MgNb2O6 (P42/mnm)

The starting structure is that of MgTa2O6 (P4_2/mnm), with Ta replaced by Nb.

Method
Quantum ESPRESSO relaxed the cell in PBE, with GBRV 1.5 ultrasoft PBE pseudopotentials, cutoffs of 40 Ry for the orbitals and 320 Ry for the density, and Gaussian smearing of 0.1 eV. That geometry also served for LAK (VASP). A copy was also relaxed with the machine-learned potential SevenNet-0.

Computing times, on virtual CPUs of a shared server
Method | k-points | One run
PBE (Quantum ESPRESSO) | 4×4×2 | 90 s on 4 CPUs
LAK (VASP) | 4×4×2 | not given
SevenNet-0 | n/a | under 1 s on 1 CPU
One run is the wall time to compute the 18-atom cell from scratch, at fixed geometry with those k-points, plus any analysis of its bands, orbitals and charges, which differs between methods.

A machine-learned potential finds that this structure, once disturbed, distorts and gains at least 10 meV per atom.

Structure
data_MgNb2O6
_symmetry_space_group_name_H-M 'P42/mnm'
_symmetry_Int_Tables_number 136
_cell_length_a 4.777
_cell_length_b 4.777
_cell_length_c 9.226
_cell_angle_alpha 90
_cell_angle_beta 90
_cell_angle_gamma 90
loop_
_atom_site_label
_atom_site_fract_x
_atom_site_fract_y
_atom_site_fract_z
O1 0.2976 0.2976 0.3237
O2 0.3115 0.3115 0
Mg1 0 0 0
Nb1 0 0 0.3319

Mg has 6 O at 2.10 to 2.12 Å; Nb has 6 O at 1.98 to 2.01 Å.

Properties
Band gap (eV): PBE gives 2.18, LAK gives 2.61
Formation energy (eV/atom): PBE gives −2.712, SevenNet-0 gives −2.628
Volume per atom (Å³): PBE gives 11.70, SevenNet-0 gives 11.91

In PBE the gap is nearly direct; the valence edge is mainly O p; the conduction edge is mainly Nb d.

Stability
At 0 K, SevenNet-0 finds it unstable, with imaginary vibration at the zone centre (down to 119i cm⁻¹).